Relaxed structures: HfTiO4

Biaxial strain was applied to HfTiO4 in the (001) plane. Positive strain is tensile. The atoms and the rest of the lattice relaxed, so that the only stress is the imposed one.

HfTiO4 (I41md), relaxed in PBEsol (GPAW):
{"group": "I4_1md", "cell": {"a": 6.681, "c": 6.165}, "sites": [["Hf", "4a", 0, 0, 0.5007], ["O", "8b", 0, 0.3032, 0.0134], ["O", "8b", 0, 0.3077, 0.486], ["Ti", "4a", 0, 0, 0.0004]]}

HfTiO4 (I41md), relaxed in TPSS (VASP):
{"group": "I4_1md", "cell": {"a": 6.704, "c": 6.202}, "sites": [["Hf", "4a", 0, 0, 0.5], ["O", "8b", 0, 0.3035, 0.012], ["O", "8b", 0, 0.3073, 0.4877], ["Ti", "4a", 0, 0, 0.0005]]}

HfTiO4 (I41md), +0.75% biaxial strain in the (001) plane, relaxed in PBEsol (GPAW):
{"group": "I4_1md", "cell": {"a": 6.732, "c": 6.136}, "sites": [["Hf", "4a", 0, 0, 0.5003], ["O", "8b", 0, 0.3037, 0.0138], ["O", "8b", 0, 0.3074, 0.486], ["Ti", "4a", 0, 0, 0.0001]]}

HfTiO4 (I41md), +0.75% biaxial strain in the (001) plane, relaxed in PBE (VASP):
{"group": "I4_1md", "cell": {"a": 6.787, "c": 6.168}, "sites": [["Hf", "4a", 0, 0, 0.4992], ["O", "8b", 0, 0.3051, 0.0129], ["O", "8b", 0, 0.3071, 0.4877], ["Ti", "4a", 0, 0, 0.9996]]}

HfTiO4 (I41md), +0.75% biaxial strain in the (001) plane, relaxed in TPSS (VASP):
{"group": "I4_1md", "cell": {"a": 6.753, "c": 6.175}, "sites": [["Hf", "4a", 0, 0, 0.4997], ["O", "8b", 0, 0.3039, 0.0123], ["O", "8b", 0, 0.3071, 0.4877], ["Ti", "4a", 0, 0, 0.0002]]}

HfTiO4 (I41md), +0.75% biaxial strain in the (001) plane, relaxed in LDA (SIESTA):
{"group": "I4_1md", "cell": {"a": 6.643, "c": 6.087}, "sites": [["Hf", "4a", 0, 0, 0.5003], ["O", "8b", 0, 0.3033, 0.0133], ["O", "8b", 0, 0.3072, 0.4866], ["Ti", "4a", 0, 0, 0.9999]]}

HfTiO4 (I41md), +1.5% biaxial strain in the (001) plane, relaxed in PBEsol (GPAW):
{"group": "I4_1md", "cell": {"a": 6.782, "c": 6.111}, "sites": [["Hf", "4a", 0, 0, 0.5], ["O", "8b", 0, 0.3044, 0.0141], ["O", "8b", 0, 0.3072, 0.486], ["Ti", "4a", 0, 0, 0.9998]]}

HfTiO4 (I41md), +1.5% biaxial strain in the (001) plane, relaxed in PBE (VASP):
{"group": "I4_1md", "cell": {"a": 6.837, "c": 6.143}, "sites": [["Hf", "4a", 0, 0, 0.4986], ["O", "8b", 0, 0.3059, 0.0134], ["O", "8b", 0, 0.307, 0.4878], ["Ti", "4a", 0, 0, 0.9989]]}

HfTiO4 (I41md), +1.5% biaxial strain in the (001) plane, relaxed in TPSS (VASP):
{"group": "I4_1md", "cell": {"a": 6.804, "c": 6.149}, "sites": [["Hf", "4a", 0, 0, 0.4994], ["O", "8b", 0, 0.3045, 0.0126], ["O", "8b", 0, 0.3069, 0.4878], ["Ti", "4a", 0, 0, 0.9999]]}

HfTiO4 (I41md), +1.5% biaxial strain in the (001) plane, relaxed in LDA (SIESTA):
{"group": "I4_1md", "cell": {"a": 6.692, "c": 6.061}, "sites": [["Hf", "4a", 0, 0, 0.5], ["O", "8b", 0, 0.3039, 0.0136], ["O", "8b", 0, 0.307, 0.4866], ["Ti", "4a", 0, 0, 0.9996]]}

HfTiO4 (I41md), +2.25% biaxial strain in the (001) plane, relaxed in PBEsol (GPAW):
{"group": "I4_1md", "cell": {"a": 6.832, "c": 6.087}, "sites": [["Hf", "4a", 0, 0, 0.4996], ["O", "8b", 0, 0.3051, 0.0144], ["O", "8b", 0, 0.3071, 0.486], ["Ti", "4a", 0, 0, 0.9995]]}

HfTiO4 (I41md), +2.25% biaxial strain in the (001) plane, relaxed in PBE (VASP):
{"group": "I4_1md", "cell": {"a": 6.888, "c": 6.121}, "sites": [["Hf", "4a", 0, 0, 0.4979], ["O", "8b", 0, 0.3069, 0.014], ["O", "8b", 0, 0.3069, 0.488], ["Ti", "4a", 0, 0, 0.9982]]}

HfTiO4 (I41md), +2.25% biaxial strain in the (001) plane, relaxed in TPSS (VASP):
{"group": "I4_1md", "cell": {"a": 6.854, "c": 6.124}, "sites": [["Hf", "4a", 0, 0, 0.499], ["O", "8b", 0, 0.3052, 0.0129], ["O", "8b", 0, 0.3069, 0.4878], ["Ti", "4a", 0, 0, 0.9995]]}

HfTiO4 (I41md), +2.25% biaxial strain in the (001) plane, relaxed in LDA (SIESTA):
{"group": "I4_1md", "cell": {"a": 6.742, "c": 6.034}, "sites": [["Hf", "4a", 0, 0, 0.4996], ["O", "8b", 0, 0.3045, 0.014], ["O", "8b", 0, 0.3068, 0.4866], ["Ti", "4a", 0, 0, 0.9992]]}

HfTiO4 (I41md), +2.25% biaxial strain in the (001) plane, other dimensions held, relaxed in PBEsol (GPAW) (doubtful):
{"group": "I4_1md", "cell": {"a": 6.832, "c": 6.164}, "sites": [["Hf", "4a", 0, 0, 0.4992], ["O", "8b", 0, 0.3061, 0.0144], ["O", "8b", 0, 0.3077, 0.4863], ["Ti", "4a", 0, 0, 0.9993]]}

HfTiO4 (I41md), +2.25% biaxial strain in the (001) plane, other dimensions held, relaxed in PBE (VASP):
{"group": "I4_1md", "cell": {"a": 6.888, "c": 6.195}, "sites": [["Hf", "4a", 0, 0, 0.4972], ["O", "8b", 0, 0.3074, 0.4884], ["O", "8b", 0, 0.3078, 0.0142], ["Ti", "4a", 0, 0, 0.9977]]}

HfTiO4 (I41md), +2.25% biaxial strain in the (001) plane, other dimensions held, relaxed in TPSS (VASP):
{"group": "I4_1md", "cell": {"a": 6.854, "c": 6.203}, "sites": [["Hf", "4a", 0, 0, 0.4988], ["O", "8b", 0, 0.3062, 0.0128], ["O", "8b", 0, 0.3075, 0.488], ["Ti", "4a", 0, 0, 0.9995]]}

HfTiO4 (I41md), +2.25% biaxial strain in the (001) plane, other dimensions held, relaxed in LDA (SIESTA):
{"group": "I4_1md", "cell": {"a": 6.742, "c": 6.115}, "sites": [["Hf", "4a", 0, 0, 0.4992], ["O", "8b", 0, 0.3055, 0.014], ["O", "8b", 0, 0.3075, 0.4868], ["Ti", "4a", 0, 0, 0.9991]]}
